Crystal record: SrScGa8 (C2/m)

SrScGa8 was built from BaHfGa8 (C2/m; itself made from EuAl4 by substitution) by replacing Hf by Sc, then replacing Ba by Sr.

Method
PBEsol: plane-wave DFT (GPAW), gave the structure
PET-OMat-S: machine-learned potential, relaxed for itself

Computing times, on virtual CPUs of a shared server
Method | k-points | One run
PBEsol (GPAW) | 7×7×4 | 5.4 min on 2 CPUs
SCAN (GPAW) | 7×7×4 | 6.6 min on 6 CPUs
PET-OMat-S | n/a | under 1 s on 1 CPU
One run is the wall time to compute the 10-atom cell from scratch, at fixed geometry with those k-points, plus any analysis of its bands, orbitals and charges, which differs between methods.

The density of states is a broadened average over interpolated bands, and can be 20% or more from the value at the Fermi level itself.

Structure
The crystal is monoclinic (C2/m). Its primitive cell in fractional coordinates:
a, b, c = 6.121, 6.121, 8.069 Å; α, β, γ = 109.04°, 109.04°, 43.69°
Ga 0.217 0.217 0.3816
Ga 0.7424 0.7424 0.1603
Ga 0.5892 0.5892 0.3366
Ga 0.3588 0.3588 0.1891
Ga 0.2576 0.2576 0.8397
Ga 0.783 0.783 0.6184
Ga 0.6412 0.6412 0.8109
Ga 0.4108 0.4108 0.6634
Sr 0 0 0
Sc 0 0 0.5

Stability
At 0 K, PET-OMat-S finds a vibration that is very soft or unstable.

Properties
Property | Method and value
Formation energy (eV/atom) | PBEsol gives −0.333, PET-OMat-S gives −0.306
Volume per atom (Å³) | PBEsol gives 19.55, PET-OMat-S gives 20.37
Bulk modulus (GPa) | PET-OMat-S gives 55
Density of states at E_F (states/eV per atom) | PBEsol gives 0.40

It has no band gap in PBEsol, and the states at the Fermi level are mainly Sc d and Ga p. With 10×10×5 k-points in place of 7×7×4, PBEsol gives a density of states at E_F of 0.44 states/eV per atom.